Tetragonal TiMoRu3Co3 from first principles

This crystal was built from TiMoRu3Ni3 (P4mm; itself made from TaCo3 by substitution) by replacing Ni by Co.

Structure relaxed by r2SCAN in the program VASP. Relaxed separately: PBEsol (VASP) and the machine-learned potential MACE-MPA-0.

Computing times, on virtual CPUs of a shared Intel Xeon server
Method | k-points | One run
r2SCAN (VASP) | 9×9×5 | 4.4 min on 2 CPUs
PBEsol (VASP) | 9×9×5 | 2.6 min on 1 CPU
rSCAN (VASP) | 9×9×5 | 6.1 min on 2 CPUs
MACE-MPA-0 | n/a | under 1 s on 1 CPU
One run is the wall time to compute the 8-atom cell from scratch, at fixed geometry with those k-points, plus any analysis of its bands, orbitals and charges, which differs between methods.

The properties listed below are for a state with no moment on Co. The density of states is a broadened average over interpolated bands, and can be 20% or more from the value at the Fermi level itself.

Property | Method and value
Formation energy (eV/atom) | r2SCAN gives −0.027, PBEsol gives −0.131, MACE-MPA-0 gives −0.108
Volume per atom (Å³) | r2SCAN gives 12.68, PBEsol gives 12.46, MACE-MPA-0 gives 13.08
Bulk modulus (GPa) | MACE-MPA-0 gives 228
Density of states at E_F (states/eV per atom) | r2SCAN gives 1.09, PBEsol gives 1.14

It has no band gap in r2SCAN, and the states at the Fermi level are mainly Co d and Ru d.

At 0 K, MACE-MPA-0 finds no imaginary vibration in a supercell of 32 atoms.

The crystal is tetragonal (P4mm). Its primitive cell in POSCAR format:
TiMoRu3Co3
1.0
3.7002 0 0
0 3.7002 0
0 0 7.4117
Ti Co Mo Ru
1 3 1 3
Direct
0 0 0.9868
0.5 0.5 0.5119
0.5 0 0.7407
0 0.5 0.7407
0 0 0.5114
0.5 0.5 0.983
0.5 0 0.2628
0 0.5 0.2628